Relaxed structures: Sr2AgGa

In Sr2AgGa, one Sr atom in 12 (next to 4 Ag and 3 Ga) was replaced by K or Ba. All runs used one cell of 24 atoms, in which the atoms and the lattice relaxed.

Sr2AgGa (Amm2), relaxed in r2SCAN:
{"group": "Amm2", "cell": {"a": 4.745, "b": 4.608, "c": 11.526}, "sites": [["Ag", "2a", 0, 0, 0.3013], ["Ga", "2b", 0.5, 0, 0.4161], ["Sr", "2a", 0, 0, 0.9993], ["Sr", "2b", 0.5, 0, 0.7132]]}

Sr2AgGa (Amm2), relaxed in PBEsol:
{"group": "Amm2", "cell": {"a": 4.656, "b": 4.532, "c": 11.48}, "sites": [["Ag", "2a", 0, 0, 0.3], ["Ga", "2b", 0.5, 0, 0.4168], ["Sr", "2a", 0, 0, 0.0002], ["Sr", "2b", 0.5, 0, 0.7129]]}

Sr2AgGa (Amm2), relaxed in r2SCAN+D4:
{"group": "Amm2", "cell": {"a": 4.738, "b": 4.581, "c": 11.468}, "sites": [["Ag", "2a", 0, 0, 0.3009], ["Ga", "2b", 0.5, 0, 0.4165], ["Sr", "2a", 0, 0, 0.9997], ["Sr", "2b", 0.5, 0, 0.7129]]}

K substituting for Sr (next to 4 Ag and 3 Ga) in Sr2AgGa (Amm2), 1 in 12, relaxed in r2SCAN:
{"group": "Imm2", "cell": {"a": 9.429, "b": 14.034, "c": 11.535}, "sites": [["Ag", "4c", 0.2474, 0.5, 0.0505], ["Ag", "8e", 0.2499, 0.3287, 0.5554], ["Ga", "2a", 0, 0, 0.6476], ["Ga", "2b", 0, 0.5, 0.1727], ["Ga", "4d", 0, 0.1741, 0.1654], ["Ga", "4d", 0, 0.3355, 0.6684], ["K", "2a", 0, 0, 0.9572], ["Sr", "2b", 0, 0.5, 0.4663], ["Sr", "4c", 0.2438, 0, 0.2472], ["Sr", "4d", 0, 0.1719, 0.4602], ["Sr", "4d", 0, 0.3385, 0.9638], ["Sr", "8e", 0.2456, 0.1646, 0.7507]]}

K substituting for Sr (next to 4 Ag and 3 Ga) in Sr2AgGa (Amm2), 1 in 12, relaxed in PBEsol:
{"group": "Imm2", "cell": {"a": 9.274, "b": 13.752, "c": 11.505}, "sites": [["Ag", "4c", 0.2476, 0.5, 0.4513], ["Ag", "8e", 0.2494, 0.3284, 0.946], ["Ga", "2a", 0, 0, 0.8487], ["Ga", "2b", 0, 0.5, 0.3278], ["Ga", "4d", 0, 0.174, 0.3341], ["Ga", "4d", 0, 0.3351, 0.8307], ["K", "2a", 0, 0, 0.5426], ["Sr", "2b", 0, 0.5, 0.0341], ["Sr", "4c", 0.2444, 0, 0.2524], ["Sr", "4d", 0, 0.1706, 0.0396], ["Sr", "4d", 0, 0.3382, 0.5369], ["Sr", "8e", 0.2461, 0.1644, 0.7483]]}

Ba substituting for Sr (next to 4 Ag and 3 Ga) in Sr2AgGa (Amm2), 1 in 12, relaxed in r2SCAN:
{"group": "Imm2", "cell": {"a": 9.507, "b": 13.888, "c": 11.588}, "sites": [["Ag", "4c", 0.2496, 0.5, 0.0513], ["Ag", "8e", 0.2486, 0.3319, 0.553], ["Ba", "2a", 0, 0, 0.9586], ["Ga", "2a", 0, 0, 0.6582], ["Ga", "2b", 0, 0.5, 0.1672], ["Ga", "4d", 0, 0.1709, 0.168], ["Ga", "4d", 0, 0.3349, 0.6681], ["Sr", "2b", 0, 0.5, 0.4645], ["Sr", "4c", 0.2479, 0, 0.2507], ["Sr", "4d", 0, 0.1694, 0.4626], ["Sr", "4d", 0, 0.3349, 0.9633], ["Sr", "8e", 0.2488, 0.3327, 0.2477]]}

Ba substituting for Sr (next to 4 Ag and 3 Ga) in Sr2AgGa (Amm2), 1 in 12, relaxed in PBEsol:
{"group": "Imm2", "cell": {"a": 9.337, "b": 13.65, "c": 11.517}, "sites": [["Ag", "4c", 0.2495, 0.5, 0.4501], ["Ag", "8e", 0.2486, 0.3317, 0.9483], ["Ba", "2a", 0, 0, 0.5413], ["Ga", "2a", 0, 0, 0.8394], ["Ga", "2b", 0, 0.5, 0.332], ["Ga", "4d", 0, 0.1705, 0.3321], ["Ga", "4d", 0, 0.3346, 0.8316], ["Sr", "2b", 0, 0.5, 0.0363], ["Sr", "4c", 0.248, 0, 0.249], ["Sr", "4d", 0, 0.1685, 0.0375], ["Sr", "4d", 0, 0.335, 0.5371], ["Sr", "8e", 0.2491, 0.333, 0.2509]]}

Ba substituting for Sr (next to 4 Ag and 3 Ga) in Sr2AgGa (Amm2), 1 in 12, relaxed in r2SCAN+D4:
{"group": "Imm2", "cell": {"a": 9.489, "b": 13.794, "c": 11.541}, "sites": [["Ag", "4c", 0.2496, 0, 0.5507], ["Ag", "8e", 0.2485, 0.1681, 0.0525], ["Ba", "2b", 0, 0.5, 0.4583], ["Ga", "2a", 0, 0, 0.6676], ["Ga", "2b", 0, 0.5, 0.1586], ["Ga", "4d", 0, 0.1652, 0.1685], ["Ga", "4d", 0, 0.3293, 0.6684], ["Sr", "2a", 0, 0, 0.9641], ["Sr", "4c", 0.2479, 0.5, 0.751], ["Sr", "4d", 0, 0.1651, 0.463], ["Sr", "4d", 0, 0.3306, 0.9624], ["Sr", "8e", 0.2487, 0.1672, 0.7482]]}
